Crystal record: ZrMo2N3 (P6322)

ZrMo2N3 was modelled from MoN (P63/mmc) by replacing 33.3% of the Mo by Zr in an ordered pattern.

Method
VASP relaxed the cell in LDA, with PBE PAW potentials (N, Zr_sv, Mo_sv), a 520 eV cutoff, Gaussian smearing of 0.1 eV. A copy was also relaxed with the machine-learned potential PET-OMat-S.

Computing times, on virtual CPUs of a shared server
Method | k-points | One run
LDA (VASP) | 7×7×5 | 2.2 min on 1 CPU
r2SCAN (VASP) | 7×7×5 | 4.5 min on 2 CPUs
PET-OMat-S | n/a | under 1 s on 1 CPU
One run is the wall time to compute the 12-atom cell from scratch, at fixed geometry with those k-points, plus any analysis of its bands, orbitals and charges, which differs between methods.

The density of states is a broadened average over interpolated bands, and can be 20% or more from the value at the Fermi level itself. The k-mesh alone can make changes of about 3% in the density of states, so its trend here is hardly resolved.

Structure
The crystal is hexagonal (P6322). Its primitive cell in extended XYZ format, in Å:
12
Lattice="-4.3416 0 2.5066 0 0 -5.0132 0 -5.7045 0" pbc="T T T"
N -4.307 -1.426 -0.816
N -1.482 -1.426 -0.816
N -2.894 -1.426 1.631
N -1.482 -4.278 0.816
N -2.894 -4.278 -1.631
N -4.307 -4.278 0.816
Zr 0 0 0
Zr -1.447 -2.852 -2.507
Mo -1.447 0 -2.507
Mo -2.894 0 0
Mo 0 -2.852 0
Mo -2.894 -2.852 0

Stability
At 0 K, LDA finds no imaginary vibration at the zone centre.

Properties
Property | Method and value
Formation energy (eV/atom) | LDA gives −1.172, PET-OMat-S gives −0.788
Volume per atom (Å³) | LDA gives 10.35, PET-OMat-S gives 10.81
Bulk modulus (GPa) | LDA gives 344, PET-OMat-S gives 289
Density of states within 0.4 eV of E_F (states/eV per atom) | LDA gives 0.40
Shear modulus (GPa) | LDA gives 173, PET-OMat-S gives 151

It has no band gap in LDA, and the states at the Fermi level are mainly Mo d.